Relaxed structures: TiNbRu4Al2

In TiNbRu4Al2, one Al atom in 8 (site 1 of 2) was replaced by Si, Zn or Ga. All runs used one cell of 32 atoms, in which the atoms and the lattice relaxed.

TiNbRu4Al2 (P4/mmm), relaxed in r2SCAN (VASP):
{"group": "P4/mmm", "cell": {"a": 4.317, "c": 6.106}, "sites": [["Al", "1a", 0, 0, 0], ["Al", "1d", 0.5, 0.5, 0.5], ["Nb", "1b", 0, 0, 0.5], ["Ru", "4i", 0, 0.5, 0.2478], ["Ti", "1c", 0.5, 0.5, 0]]}

TiNbRu4Al2 (P4/mmm), relaxed in PBEsol (VASP):
{"group": "P4/mmm", "cell": {"a": 4.295, "c": 6.074}, "sites": [["Al", "1a", 0, 0, 0], ["Al", "1d", 0.5, 0.5, 0.5], ["Nb", "1b", 0, 0, 0.5], ["Ru", "4i", 0, 0.5, 0.2476], ["Ti", "1c", 0.5, 0.5, 0]]}

Si substituting for Al (site 1 of 2) in TiNbRu4Al2 (P4/mmm), 1 in 8, relaxed in r2SCAN (VASP):
{"group": "I4/mmm", "cell": {"a": 8.619, "c": 12.194}, "sites": [["Al", "2b", 0, 0, 0.5], ["Al", "4c", 0, 0.5, 0], ["Al", "8f", 0.25, 0.25, 0.25], ["Nb", "4d", 0, 0.5, 0.25], ["Nb", "4e", 0, 0, 0.2504], ["Ru", "16n", 0, 0.2474, 0.1226], ["Ru", "16n", 0, 0.2504, 0.3759], ["Si", "2a", 0, 0, 0], ["Ti", "8h", 0.2498, 0.2498, 0.5]]}

Si substituting for Al (site 1 of 2) in TiNbRu4Al2 (P4/mmm), 1 in 8, relaxed in PBEsol (VASP):
{"group": "I4/mmm", "cell": {"a": 8.574, "c": 12.131}, "sites": [["Al", "2b", 0, 0, 0.5], ["Al", "4c", 0, 0.5, 0], ["Al", "8f", 0.25, 0.25, 0.25], ["Nb", "4d", 0, 0.5, 0.25], ["Nb", "4e", 0, 0, 0.2505], ["Ru", "16n", 0, 0.2473, 0.1225], ["Ru", "16n", 0, 0.2504, 0.376], ["Si", "2a", 0, 0, 0], ["Ti", "8h", 0.2498, 0.2498, 0.5]]}

Zn substituting for Al (site 1 of 2) in TiNbRu4Al2 (P4/mmm), 1 in 8, relaxed in r2SCAN (VASP):
{"group": "I4/mmm", "cell": {"a": 8.637, "c": 12.204}, "sites": [["Al", "2b", 0, 0, 0.5], ["Al", "4c", 0, 0.5, 0], ["Al", "8f", 0.25, 0.25, 0.25], ["Nb", "4d", 0, 0.5, 0.25], ["Nb", "4e", 0, 0, 0.2484], ["Ru", "16n", 0, 0.2494, 0.3762], ["Ru", "16n", 0, 0.2519, 0.1246], ["Ti", "8h", 0.2494, 0.2494, 0], ["Zn", "2a", 0, 0, 0]]}

Zn substituting for Al (site 1 of 2) in TiNbRu4Al2 (P4/mmm), 1 in 8, relaxed in PBEsol (VASP):
{"group": "I4/mmm", "cell": {"a": 8.592, "c": 12.138}, "sites": [["Al", "2b", 0, 0, 0.5], ["Al", "4c", 0, 0.5, 0], ["Al", "8f", 0.25, 0.25, 0.25], ["Nb", "4d", 0, 0.5, 0.25], ["Nb", "4e", 0, 0, 0.2483], ["Ru", "16n", 0, 0.2495, 0.3763], ["Ru", "16n", 0, 0.2518, 0.1244], ["Ti", "8h", 0.2492, 0.2492, 0], ["Zn", "2a", 0, 0, 0]]}

Ga substituting for Al (site 1 of 2) in TiNbRu4Al2 (P4/mmm), 1 in 8, relaxed in r2SCAN (VASP):
{"group": "I4/mmm", "cell": {"a": 8.637, "c": 12.211}, "sites": [["Al", "2b", 0, 0, 0.5], ["Al", "4c", 0, 0.5, 0], ["Al", "8f", 0.25, 0.25, 0.25], ["Ga", "2a", 0, 0, 0], ["Nb", "4d", 0, 0.5, 0.25], ["Nb", "4e", 0, 0, 0.2496], ["Ru", "16n", 0, 0.2497, 0.3762], ["Ru", "16n", 0, 0.2509, 0.1243], ["Ti", "8h", 0.25, 0.25, 0]]}

Ga substituting for Al (site 1 of 2) in TiNbRu4Al2 (P4/mmm), 1 in 8, relaxed in PBEsol (VASP):
{"group": "I4/mmm", "cell": {"a": 8.592, "c": 12.147}, "sites": [["Al", "2b", 0, 0, 0.5], ["Al", "4c", 0, 0.5, 0], ["Al", "8f", 0.25, 0.25, 0.25], ["Ga", "2a", 0, 0, 0], ["Nb", "4d", 0, 0.5, 0.25], ["Nb", "4e", 0, 0, 0.2496], ["Ru", "16n", 0, 0.2497, 0.3763], ["Ru", "16n", 0, 0.2509, 0.1241], ["Ti", "8h", 0.2499, 0.2499, 0]]}
